Relaxed structures: Pd4Au3Ag2In3

Films of Pd4Au3Ag2In3 with (010) faces were cut to different thicknesses. Each has the bulk's composition, and bare surfaces. Indices refer to the conventional cell of the ordered crystal (Imm2). On the tetragonal axes of the simpler crystal in which Pd and Ag aren't told apart, (010) is of the type {100}. The in-plane lattice was held at the bulk's, and all atoms relaxed.

The (010) surface of Pd4Au3Ag2In3 (Imm2), 6.3 Å film, relaxed in PBE:
12
Lattice="4.1964 0 0 0 8.1198 0 0 0 17.353" pbc="T T F"
Au 0 4.109 6.611
In 0 7.968 6.592
Ag 2.098 2.051 6.652
Pd 2.098 6.109 6.722
Au 2.098 0.021 8.676
Pd 0 2.05 8.676
In 2.098 4.139 8.676
Pd 0 6.095 8.676
Pd 2.098 6.109 10.631
Ag 2.098 2.051 10.701
Au 0 4.109 10.742
In 0 7.968 10.761

The (010) surface of Pd4Au3Ag2In3 (Imm2), 12.6 Å film, relaxed in PBE:
24
Lattice="4.1964 0 0 0 8.1198 0 0 0 23.642" pbc="T T F"
Ag 2.098 2.03 6.646
In 0 7.957 6.588
Au 0 4.118 6.657
Pd 2.098 6.114 6.727
Pd 0 2.048 8.671
In 2.098 4.158 8.697
Au 2.098 8.113 8.685
Pd 0 6.094 8.757
Ag 2.098 2.041 10.74
In 0 8.083 10.735
Au 0 4.066 10.804
Pd 2.098 6.077 10.816
Au 2.098 0.006 12.838
Pd 0 2.017 12.826
In 2.098 4.023 12.907
Ag 0 6.101 12.902
In 0 0.098 14.945
Pd 2.098 2.034 14.885
Au 0 4.054 14.957
Pd 2.098 6.107 14.971
Pd 0 2.054 16.915
Au 2.098 0.058 16.985
Ag 0 6.09 16.996
In 2.098 3.897 17.054

The (010) surface of Pd4Au3Ag2In3 (Imm2), 18.9 Å film, relaxed in PBE:
36
Lattice="4.1964 0 0 0 8.1198 0 0 0 29.931" pbc="T T F"
In 0 7.956 6.624
Ag 2.098 2.034 6.678
Au 0 4.115 6.673
Pd 2.098 6.106 6.751
Pd 0 2.054 8.707
In 2.098 4.161 8.731
Au 2.098 8.11 8.704
Pd 0 6.086 8.789
Ag 2.098 2.035 10.756
Au 0 4.073 10.836
In 0 8.082 10.753
Pd 2.098 6.092 10.855
Pd 0 2.013 12.834
Au 2.098 0.024 12.882
In 2.098 4.003 12.928
Ag 0 6.105 12.923
In 0 0.115 14.966
Pd 2.098 2.025 14.966
Au 0 4.009 14.966
Pd 2.098 6.089 14.966
Au 2.098 0.024 17.049
In 2.098 4.003 17.003
Ag 0 6.105 17.008
Pd 0 2.013 17.097
Au 0 4.073 19.095
Pd 2.098 6.092 19.076
Ag 2.098 2.035 19.175
In 0 8.082 19.178
Pd 0 6.086 21.142
Pd 0 2.054 21.224
In 2.098 4.161 21.2
Au 2.098 8.11 21.227
Pd 2.098 6.106 23.18
Ag 2.098 2.034 23.253
Au 0 4.115 23.258
In 0 7.956 23.307
